Computed properties of As4S3Te3 (P2/m)

As4S3Te3 was built from Bi4S3Te3 (P2/m; itself made from Bi2Te3 by substitution) by replacing Bi by As.

Method
PBE+D3(BJ): plane-wave DFT, gave the structure

Computing times, on virtual CPUs of a shared Intel Xeon (Granite Rapids) server
Method | k-points | One run
PBE+D3(BJ) | 8×5×4 | 5.6 min on 1 CPU
One run is the wall time to compute the 10-atom cell from scratch, at fixed geometry with those k-points, plus any analysis of its bands, orbitals and charges, which differs between methods.

A machine-learned potential finds that this structure, once disturbed, distorts and gains at least 21 meV per atom. The formation energy's elemental references include the S8 molecule.

Structure
The crystal is monoclinic (P2/m). Its primitive cell in POSCAR format:
As4S3Te3
1.0
0 -3.8281 0.0001
-6.4654 0.0001 -0.2234
1.8596 0.0001 -9.3882
S Te As
3 3 4
Direct
0.9999 0.2387 0.6859
0 0 0
0.0001 0.7613 0.3141
0.5 0.733 0.6153
0.5 0.5 0
0.5 0.267 0.3847
0 0.3993 0.2063
0 0.6007 0.7937
0.5 0.8927 0.1729
0.5 0.1073 0.8271

Stability
At 0 K, PBE+D3(BJ) finds it unstable, with imaginary vibration at the zone centre (down to 116i cm⁻¹).

Properties
Property | PBE+D3(BJ)
Formation energy (eV/atom) | −0.064
Volume per atom (Å³) | 23.40
Bulk modulus (GPa) | 42
Shear modulus (GPa) | 27
Highest TO phonon at Γ (cm⁻¹) | 280

It has no band gap in PBE+D3(BJ).